Tetragonal Al4AsP3O16 from first principles

This crystal was derived from AlAsO4 (I-4) by replacing 75% of the As by P in an ordered pattern.

Method
Structure relaxed by PBEsol in the program GPAW. Also run on that structure: the hybrid HSE06@PBE (GPAW). Relaxed separately: the machine-learned potential MACE-MPA-0+D3(BJ).

Computing times, on virtual CPUs of a shared server
Method | k-points | One run
PBEsol (GPAW) | 3×3×3 | 6.5 min on 4 CPUs
HSE06@PBE (GPAW) | 2×2×2 | 5.2 min on 6 CPUs
MACE-MPA-0+D3(BJ) | n/a | 1.3 s on 1 CPU
One run is the wall time to compute the 24-atom cell from scratch, at fixed geometry with those k-points, plus any analysis of its bands, orbitals and charges, which differs between methods.

The formation energy's elemental references include orthorhombic P.

Properties
Property | Method and value
Band gap (eV) | PBEsol gives 5.02, HSE06@PBE gives 6.97
Formation energy (eV/atom) | PBEsol gives −2.454, MACE-MPA-0+D3(BJ) gives −2.653
Volume per atom (Å³) | PBEsol gives 15.77, MACE-MPA-0+D3(BJ) gives 15.59
Bulk modulus (GPa) | MACE-MPA-0+D3(BJ) gives 19

In PBEsol the gap is direct in this ordered cell; the valence edge is mainly O p; the conduction edge is mainly O s, O p and As s.

Stability
At 0 K, MACE-MPA-0+D3(BJ) finds no imaginary vibration at the zone centre.

Structure
{"space_group": "I-4 (No. 82)", "abc_angstrom": [7.117, 7.117, 14.947], "angles": [90, 90, 90], "sites": [["O", "8g", 0.1669, 0.062, 0.5589], ["O", "8g", 0.4475, 0.1723, 0.1922], ["O", "8g", 0.1891, 0.0541, 0.0642], ["O", "8g", 0.069, 0.335, 0.1915], ["Al", "8g", 0.258, 0.2519, 0.127], ["P", "2b", 0, 0, 0.5], ["P", "2d", 0.5, 0, 0.25], ["As", "2a", 0, 0, 0], ["P", "2c", 0, 0.5, 0.25]]}